WReS3Se (Cm)

WReS3Se was built from WMoS3Se (Cm; itself made from WS2 by substitution) by replacing Mo by Re.

How was it computed?
We optimised the atoms and lattice with plane-wave PBE+D3(BJ) in VASP, keeping the symmetry.

Computing times, on virtual CPUs of a shared server
Method | k-points | One run
PBE+D3(BJ) (VASP) | 9×6×9 | 2.6 min on 8 CPUs
r2SCAN+rVV10 (VASP) | 9×6×9 | 12 min on 12 CPUs
One run is the wall time to compute the 12-atom cell from scratch, at fixed geometry with those k-points, plus any analysis of its bands, orbitals and charges, which differs between methods.

The density of states is a broadened average over interpolated bands, and can be 20% or more from the value at the Fermi level itself. The formation energy's elemental references include the S8 molecule.

Where are the atoms?
Monoclinic, Cm (No. 8), with a = 24.528 Å, b = 3.157 Å, c = 5.504 Å, β = 94.3°
S 2a (0.4355, 0, 0.812), 2a (0.8184, 0, 0.607), 2a (0.6855, 0, 0.564), 2a (0.9306, 0, 0.309), 2a (0.3133, 0, 0.104), 2a (0.1902, 0, 0.062)
Se 2a (0.5666, 0, 0.853), 2a (0.0700, 0, 0.357)
Re 2a (0.7518, 0, 0.271), 2a (0.9961, 0, 0.015)
W 2a (0.2520, 0, 0.733), 2a (0.4960, 0, 0.482)

What does the calculation predict?
Property | PBE+D3(BJ)
Formation energy (eV/atom) | −0.580
Volume per atom (Å³) | 17.71
Density of states within 0.4 eV of E_F (states/eV per atom) | 0.39

It has no band gap in PBE+D3(BJ), and the states at the Fermi level are mainly Re d and W d.